Relaxed structures: WMo2VS8

In WMo2VS8, one S atom in 24 (site 4 of 8) was replaced by As, Br or Sb. All runs used one cell of 36 atoms, in which the atoms and the lattice relaxed.

WMo2VS8 (P3m1), spin-polarized, relaxed in r2SCAN+D3(BJ):
{"group": "P3m1", "cell": {"a": 3.169, "c": 24.548}, "sites": [["Mo", "1a", 0, 0, 0.3748], ["Mo", "1c", "2/3", "1/3", 0.1236], ["S", "1a", 0, 0, 0.0603], ["S", "1a", 0, 0, 0.1869], ["S", "1a", 0, 0, 0.5628], ["S", "1a", 0, 0, 0.6899], ["S", "1c", "2/3", "1/3", 0.3115], ["S", "1c", "2/3", "1/3", 0.438], ["S", "1c", "2/3", "1/3", 0.8151], ["S", "1c", "2/3", "1/3", 0.9355], ["V", "1a", 0, 0, 0.8753], ["W", "1c", "2/3", "1/3", 0.6263]]}

WMo2VS8 (P3m1), spin-polarized, relaxed in r2SCAN+D3(BJ)-ATM:
{"group": "P3m1", "cell": {"a": 3.173, "c": 24.816}, "sites": [["Mo", "1a", 0, 0, 0.3749], ["Mo", "1c", "2/3", "1/3", 0.1236], ["S", "1a", 0, 0, 0.061], ["S", "1a", 0, 0, 0.1862], ["S", "1a", 0, 0, 0.5636], ["S", "1a", 0, 0, 0.6892], ["S", "1c", "2/3", "1/3", 0.3123], ["S", "1c", "2/3", "1/3", 0.4374], ["S", "1c", "2/3", "1/3", 0.8156], ["S", "1c", "2/3", "1/3", 0.9347], ["V", "1a", 0, 0, 0.8751], ["W", "1c", "2/3", "1/3", 0.6264]]}

As substituting for S (site 4 of 8) in WMo2VS8 (P3m1), 1 in 24, spin-polarized, relaxed in r2SCAN+D3(BJ):
{"group": "P31m", "cell": {"a": 5.503, "c": 24.354}, "sites": [["As", "1a", 0, 0, 0.9409], ["Mo", "1a", 0, 0, 0.1218], ["Mo", "2b", "1/3", "2/3", 0.1215], ["Mo", "3c", 0, 0.6667, 0.3746], ["S", "1a", 0, 0, 0.3109], ["S", "1a", 0, 0, 0.4383], ["S", "1a", 0, 0, 0.8186], ["S", "2b", "1/3", "2/3", 0.3109], ["S", "2b", "1/3", "2/3", 0.4383], ["S", "2b", "1/3", "2/3", 0.8134], ["S", "2b", "1/3", "2/3", 0.9355], ["S", "3c", 0, 0.6662, 0.1853], ["S", "3c", 0, 0.6665, 0.5642], ["S", "3c", 0, 0.6672, 0.692], ["S", "3c", 0, 0.6682, 0.058], ["V", "3c", 0, 0.6572, 0.8744], ["W", "1a", 0, 0, 0.6281], ["W", "2b", "1/3", "2/3", 0.6282]]}

As substituting for S (site 4 of 8) in WMo2VS8 (P3m1), 1 in 24, spin-polarized, relaxed in rVV10:
{"group": "P31m", "cell": {"a": 5.578, "c": 24.618}, "sites": [["As", "1a", 0, 0, 0.0578], ["Mo", "1a", 0, 0, 0.8769], ["Mo", "2b", "1/3", "2/3", 0.8771], ["Mo", "3c", 0, 0.3333, 0.6251], ["S", "1a", 0, 0, 0.183], ["S", "1a", 0, 0, 0.5612], ["S", "1a", 0, 0, 0.6891], ["S", "2b", "1/3", "2/3", 0.0653], ["S", "2b", "1/3", "2/3", 0.1876], ["S", "2b", "1/3", "2/3", 0.5612], ["S", "2b", "1/3", "2/3", 0.6891], ["S", "3c", 0, 0.3323, 0.941], ["S", "3c", 0, 0.3329, 0.3085], ["S", "3c", 0, 0.3335, 0.437], ["S", "3c", 0, 0.3337, 0.8131], ["V", "3c", 0, 0.3407, 0.1265], ["W", "1a", 0, 0, 0.3728], ["W", "2b", "1/3", "2/3", 0.3726]]}

As substituting for S (site 4 of 8) in WMo2VS8 (P3m1), 1 in 24, spin-polarized, relaxed in r2SCAN+D3(BJ)-ATM:
{"group": "P31m", "cell": {"a": 5.511, "c": 24.593}, "sites": [["As", "1a", 0, 0, 0.0597], ["Mo", "1a", 0, 0, 0.8786], ["Mo", "2b", "1/3", "2/3", 0.8788], ["Mo", "3c", 0, 0.3333, 0.6253], ["S", "1a", 0, 0, 0.1809], ["S", "1a", 0, 0, 0.5623], ["S", "1a", 0, 0, 0.6884], ["S", "2b", "1/3", "2/3", 0.0651], ["S", "2b", "1/3", "2/3", 0.1861], ["S", "2b", "1/3", "2/3", 0.5623], ["S", "2b", "1/3", "2/3", 0.6884], ["S", "3c", 0, 0.332, 0.9417], ["S", "3c", 0, 0.3329, 0.3083], ["S", "3c", 0, 0.3335, 0.4348], ["S", "3c", 0, 0.3338, 0.8157], ["V", "3c", 0, 0.343, 0.1256], ["W", "1a", 0, 0, 0.3716], ["W", "2b", "1/3", "2/3", 0.3715]]}

Br substituting for S (site 4 of 8) in WMo2VS8 (P3m1), 1 in 24, spin-polarized, relaxed in r2SCAN+D3(BJ):
{"group": "P31m", "cell": {"a": 5.495, "c": 24.666}, "sites": [["Br", "1a", 0, 0, 0.9411], ["Mo", "1a", 0, 0, 0.1254], ["Mo", "2b", "1/3", "2/3", 0.1256], ["Mo", "3c", 0, 0.6667, 0.3756], ["S", "1a", 0, 0, 0.3126], ["S", "1a", 0, 0, 0.4385], ["S", "1a", 0, 0, 0.8156], ["S", "2b", "1/3", "2/3", 0.3126], ["S", "2b", "1/3", "2/3", 0.4385], ["S", "2b", "1/3", "2/3", 0.8115], ["S", "2b", "1/3", "2/3", 0.9311], ["S", "3c", 0, 0.6658, 0.0626], ["S", "3c", 0, 0.6666, 0.5628], ["S", "3c", 0, 0.6669, 0.6892], ["S", "3c", 0, 0.6669, 0.1885], ["V", "3c", 0, 0.6559, 0.8714], ["W", "1a", 0, 0, 0.626], ["W", "2b", "1/3", "2/3", 0.626]]}

Br substituting for S (site 4 of 8) in WMo2VS8 (P3m1), 1 in 24, spin-polarized, relaxed in rVV10:
{"group": "P31m", "cell": {"a": 5.576, "c": 24.809}, "sites": [["Br", "1a", 0, 0, 0.058], ["Mo", "1a", 0, 0, 0.8747], ["Mo", "2b", "1/3", "2/3", 0.8745], ["Mo", "3c", 0, 0.3333, 0.6244], ["S", "1a", 0, 0, 0.1843], ["S", "1a", 0, 0, 0.5609], ["S", "1a", 0, 0, 0.6879], ["S", "2b", "1/3", "2/3", 0.0687], ["S", "2b", "1/3", "2/3", 0.189], ["S", "2b", "1/3", "2/3", 0.5609], ["S", "2b", "1/3", "2/3", 0.6879], ["S", "3c", 0, 0.3331, 0.811], ["S", "3c", 0, 0.3331, 0.3102], ["S", "3c", 0, 0.3334, 0.4377], ["S", "3c", 0, 0.3344, 0.938], ["V", "3c", 0, 0.3443, 0.1288], ["W", "1a", 0, 0, 0.374], ["W", "2b", "1/3", "2/3", 0.3739]]}

Br substituting for S (site 4 of 8) in WMo2VS8 (P3m1), 1 in 24, spin-polarized, relaxed in r2SCAN+D3(BJ)-ATM:
{"group": "P31m", "cell": {"a": 5.502, "c": 24.939}, "sites": [["Br", "1a", 0, 0, 0.0596], ["Mo", "1a", 0, 0, 0.8746], ["Mo", "2b", "1/3", "2/3", 0.8744], ["Mo", "3c", 0, 0.3333, 0.6243], ["S", "1a", 0, 0, 0.184], ["S", "1a", 0, 0, 0.5621], ["S", "1a", 0, 0, 0.6866], ["S", "2b", "1/3", "2/3", 0.0698], ["S", "2b", "1/3", "2/3", 0.1882], ["S", "2b", "1/3", "2/3", 0.5621], ["S", "2b", "1/3", "2/3", 0.6866], ["S", "3c", 0, 0.3331, 0.8122], ["S", "3c", 0, 0.3331, 0.3114], ["S", "3c", 0, 0.3334, 0.4364], ["S", "3c", 0, 0.3341, 0.9367], ["V", "3c", 0, 0.344, 0.1288], ["W", "1a", 0, 0, 0.3739], ["W", "2b", "1/3", "2/3", 0.3739]]}

Sb substituting for S (site 4 of 8) in WMo2VS8 (P3m1), 1 in 24, spin-polarized, relaxed in r2SCAN+D3(BJ):
{"group": "P31m", "cell": {"a": 5.493, "c": 24.917}, "sites": [["Mo", "1a", 0, 0, 0.1288], ["Mo", "2b", "1/3", "2/3", 0.1292], ["Mo", "3c", 0, 0.6667, 0.3766], ["S", "1a", 0, 0, 0.3143], ["S", "1a", 0, 0, 0.4389], ["S", "1a", 0, 0, 0.8129], ["S", "2b", "1/3", "2/3", 0.3143], ["S", "2b", "1/3", "2/3", 0.4389], ["S", "2b", "1/3", "2/3", 0.8069], ["S", "2b", "1/3", "2/3", 0.9279], ["S", "3c", 0, 0.6658, 0.0666], ["S", "3c", 0, 0.6665, 0.562], ["S", "3c", 0, 0.667, 0.6871], ["S", "3c", 0, 0.6671, 0.1914], ["Sb", "1a", 0, 0, 0.9481], ["V", "3c", 0, 0.6562, 0.8659], ["W", "1a", 0, 0, 0.6245], ["W", "2b", "1/3", "2/3", 0.6246]]}

Sb substituting for S (site 4 of 8) in WMo2VS8 (P3m1), 1 in 24, spin-polarized, relaxed in rVV10:
{"group": "P31m", "cell": {"a": 5.561, "c": 25.18}, "sites": [["Mo", "1a", 0, 0, 0.8703], ["Mo", "2b", "1/3", "2/3", 0.8699], ["Mo", "3c", 0, 0.3333, 0.6232], ["S", "1a", 0, 0, 0.1871], ["S", "1a", 0, 0, 0.5605], ["S", "1a", 0, 0, 0.6858], ["S", "2b", "1/3", "2/3", 0.0733], ["S", "2b", "1/3", "2/3", 0.1941], ["S", "2b", "1/3", "2/3", 0.5605], ["S", "2b", "1/3", "2/3", 0.6859], ["S", "3c", 0, 0.3329, 0.8074], ["S", "3c", 0, 0.333, 0.313], ["S", "3c", 0, 0.3335, 0.4389], ["S", "3c", 0, 0.3344, 0.9328], ["Sb", "1a", 0, 0, 0.0505], ["V", "3c", 0, 0.3439, 0.135], ["W", "1a", 0, 0, 0.376], ["W", "2b", "1/3", "2/3", 0.3759]]}

Sb substituting for S (site 4 of 8) in WMo2VS8 (P3m1), 1 in 24, spin-polarized, relaxed in r2SCAN+D3(BJ)-ATM:
{"group": "P31m", "cell": {"a": 5.501, "c": 25.2}, "sites": [["Mo", "1a", 0, 0, 0.1288], ["Mo", "2b", "1/3", "2/3", 0.1292], ["Mo", "3c", 0, 0.6667, 0.3767], ["S", "1a", 0, 0, 0.3151], ["S", "1a", 0, 0, 0.4383], ["S", "1a", 0, 0, 0.8132], ["S", "2b", "1/3", "2/3", 0.3151], ["S", "2b", "1/3", "2/3", 0.4383], ["S", "2b", "1/3", "2/3", 0.8072], ["S", "2b", "1/3", "2/3", 0.9269], ["S", "3c", 0, 0.6658, 0.0674], ["S", "3c", 0, 0.6665, 0.5629], ["S", "3c", 0, 0.667, 0.6866], ["S", "3c", 0, 0.6671, 0.1907], ["Sb", "1a", 0, 0, 0.9472], ["V", "3c", 0, 0.6563, 0.8655], ["W", "1a", 0, 0, 0.6247], ["W", "2b", "1/3", "2/3", 0.6248]]}
